Relaxed structures: SnSTe

A uniaxial stress strained SnSTe along [0001]. Positive strain is tensile. Indices refer to the conventional cell of the ordered crystal (P3m1). The atoms and the rest of the lattice relaxed, so that the only stress is the imposed one.

SnSTe (P3m1), relaxed in r2SCAN+D3(BJ) (VASP):
{"group": "P3m1", "cell": {"a": 3.885, "c": 25.07}, "sites": [["S", "1a", 0, 0, 0.3855], ["S", "1a", 0, 0, 0.8574], ["S", "1b", "1/3", "2/3", 0.7468], ["S", "1c", "2/3", "1/3", 0.6336], ["Sn", "1a", 0, 0, 0.0521], ["Sn", "1a", 0, 0, 0.5776], ["Sn", "1c", "2/3", "1/3", 0.3291], ["Sn", "1c", "2/3", "1/3", 0.8016], ["Te", "1b", "1/3", "2/3", 0.2566], ["Te", "1b", "1/3", "2/3", 0.505], ["Te", "1b", "1/3", "2/3", 0.979], ["Te", "1c", "2/3", "1/3", 0.1258]]}

SnSTe (P3m1), relaxed in PBE+D3(BJ) (VASP):
{"group": "P3m1", "cell": {"a": 3.878, "c": 24.067}, "sites": [["S", "1a", 0, 0, 0.3879], ["S", "1a", 0, 0, 0.8638], ["S", "1b", "1/3", "2/3", 0.7459], ["S", "1c", "2/3", "1/3", 0.6353], ["Sn", "1a", 0, 0, 0.053], ["Sn", "1a", 0, 0, 0.5766], ["Sn", "1c", "2/3", "1/3", 0.3282], ["Sn", "1c", "2/3", "1/3", 0.8041], ["Te", "1b", "1/3", "2/3", 0.2495], ["Te", "1b", "1/3", "2/3", 0.498], ["Te", "1b", "1/3", "2/3", 0.9756], ["Te", "1c", "2/3", "1/3", 0.132]]}

SnSTe (P3m1), +1% uniaxial strain along [0001], relaxed in r2SCAN+D3(BJ) (VASP):
{"group": "P3m1", "cell": {"a": 3.88, "c": 25.318}, "sites": [["S", "1a", 0, 0, 0.3848], ["S", "1a", 0, 0, 0.8572], ["S", "1b", "1/3", "2/3", 0.7474], ["S", "1c", "2/3", "1/3", 0.6332], ["Sn", "1a", 0, 0, 0.0521], ["Sn", "1a", 0, 0, 0.5776], ["Sn", "1c", "2/3", "1/3", 0.3288], ["Sn", "1c", "2/3", "1/3", 0.8018], ["Te", "1b", "1/3", "2/3", 0.2569], ["Te", "1b", "1/3", "2/3", 0.5054], ["Te", "1b", "1/3", "2/3", 0.9796], ["Te", "1c", "2/3", "1/3", 0.1252]]}

SnSTe (P3m1), +1% uniaxial strain along [0001], relaxed in PBE+D3(BJ) (VASP):
{"group": "P3m1", "cell": {"a": 3.87, "c": 24.307}, "sites": [["S", "1a", 0, 0, 0.387], ["S", "1a", 0, 0, 0.8636], ["S", "1b", "1/3", "2/3", 0.7467], ["S", "1c", "2/3", "1/3", 0.6349], ["Sn", "1a", 0, 0, 0.0531], ["Sn", "1a", 0, 0, 0.5766], ["Sn", "1c", "2/3", "1/3", 0.3278], ["Sn", "1c", "2/3", "1/3", 0.8044], ["Te", "1b", "1/3", "2/3", 0.2498], ["Te", "1b", "1/3", "2/3", 0.4984], ["Te", "1b", "1/3", "2/3", 0.9762], ["Te", "1c", "2/3", "1/3", 0.1315]]}

SnSTe (P3m1), +2% uniaxial strain along [0001], relaxed in r2SCAN+D3(BJ) (VASP):
{"group": "P3m1", "cell": {"a": 3.876, "c": 25.568}, "sites": [["S", "1a", 0, 0, 0.3841], ["S", "1a", 0, 0, 0.857], ["S", "1b", "1/3", "2/3", 0.7481], ["S", "1c", "2/3", "1/3", 0.6328], ["Sn", "1a", 0, 0, 0.052], ["Sn", "1a", 0, 0, 0.5777], ["Sn", "1c", "2/3", "1/3", 0.3286], ["Sn", "1c", "2/3", "1/3", 0.8021], ["Te", "1b", "1/3", "2/3", 0.2572], ["Te", "1b", "1/3", "2/3", 0.5059], ["Te", "1b", "1/3", "2/3", 0.9801], ["Te", "1c", "2/3", "1/3", 0.1245]]}

SnSTe (P3m1), +2% uniaxial strain along [0001], relaxed in PBE+D3(BJ) (VASP):
{"group": "P3m1", "cell": {"a": 3.864, "c": 24.548}, "sites": [["S", "1a", 0, 0, 0.3861], ["S", "1a", 0, 0, 0.8634], ["S", "1b", "1/3", "2/3", 0.7473], ["S", "1c", "2/3", "1/3", 0.6346], ["Sn", "1a", 0, 0, 0.0531], ["Sn", "1a", 0, 0, 0.5767], ["Sn", "1c", "2/3", "1/3", 0.3275], ["Sn", "1c", "2/3", "1/3", 0.8046], ["Te", "1b", "1/3", "2/3", 0.2501], ["Te", "1b", "1/3", "2/3", 0.4991], ["Te", "1b", "1/3", "2/3", 0.9767], ["Te", "1c", "2/3", "1/3", 0.1307]]}

SnSTe (P3m1), +3% uniaxial strain along [0001], relaxed in r2SCAN+D3(BJ) (VASP):
{"group": "P3m1", "cell": {"a": 3.873, "c": 25.819}, "sites": [["S", "1a", 0, 0, 0.3834], ["S", "1a", 0, 0, 0.8567], ["S", "1b", "1/3", "2/3", 0.7487], ["S", "1c", "2/3", "1/3", 0.6324], ["Sn", "1a", 0, 0, 0.0519], ["Sn", "1a", 0, 0, 0.5778], ["Sn", "1c", "2/3", "1/3", 0.3284], ["Sn", "1c", "2/3", "1/3", 0.8023], ["Te", "1b", "1/3", "2/3", 0.2576], ["Te", "1b", "1/3", "2/3", 0.5065], ["Te", "1b", "1/3", "2/3", 0.9806], ["Te", "1c", "2/3", "1/3", 0.1237]]}

SnSTe (P3m1), +3% uniaxial strain along [0001], relaxed in PBE+D3(BJ) (VASP):
{"group": "P3m1", "cell": {"a": 3.858, "c": 24.789}, "sites": [["S", "1a", 0, 0, 0.3854], ["S", "1a", 0, 0, 0.8632], ["S", "1b", "1/3", "2/3", 0.7481], ["S", "1c", "2/3", "1/3", 0.6341], ["Sn", "1a", 0, 0, 0.053], ["Sn", "1a", 0, 0, 0.5767], ["Sn", "1c", "2/3", "1/3", 0.3272], ["Sn", "1c", "2/3", "1/3", 0.805], ["Te", "1b", "1/3", "2/3", 0.2504], ["Te", "1b", "1/3", "2/3", 0.4996], ["Te", "1b", "1/3", "2/3", 0.9772], ["Te", "1c", "2/3", "1/3", 0.13]]}

SnSTe (P3m1), +3% uniaxial strain along [0001], other dimensions held, relaxed in r2SCAN+D3(BJ) (VASP):
{"group": "P3m1", "cell": {"a": 3.885, "c": 25.819}, "sites": [["S", "1a", 0, 0, 0.3833], ["S", "1a", 0, 0, 0.8564], ["S", "1b", "1/3", "2/3", 0.7487], ["S", "1c", "2/3", "1/3", 0.6322], ["Sn", "1a", 0, 0, 0.052], ["Sn", "1a", 0, 0, 0.5776], ["Sn", "1c", "2/3", "1/3", 0.3285], ["Sn", "1c", "2/3", "1/3", 0.8022], ["Te", "1b", "1/3", "2/3", 0.2579], ["Te", "1b", "1/3", "2/3", 0.5067], ["Te", "1b", "1/3", "2/3", 0.9809], ["Te", "1c", "2/3", "1/3", 0.1237]]}

SnSTe (P3m1), +3% uniaxial strain along [0001], other dimensions held, relaxed in PBE+D3(BJ) (VASP):
{"group": "P3m1", "cell": {"a": 3.878, "c": 24.789}, "sites": [["S", "1a", 0, 0, 0.385], ["S", "1a", 0, 0, 0.8632], ["S", "1b", "1/3", "2/3", 0.7486], ["S", "1c", "2/3", "1/3", 0.6335], ["Sn", "1a", 0, 0, 0.0533], ["Sn", "1a", 0, 0, 0.5762], ["Sn", "1c", "2/3", "1/3", 0.327], ["Sn", "1c", "2/3", "1/3", 0.8052], ["Te", "1b", "1/3", "2/3", 0.2507], ["Te", "1b", "1/3", "2/3", 0.4995], ["Te", "1b", "1/3", "2/3", 0.9778], ["Te", "1c", "2/3", "1/3", 0.13]]}
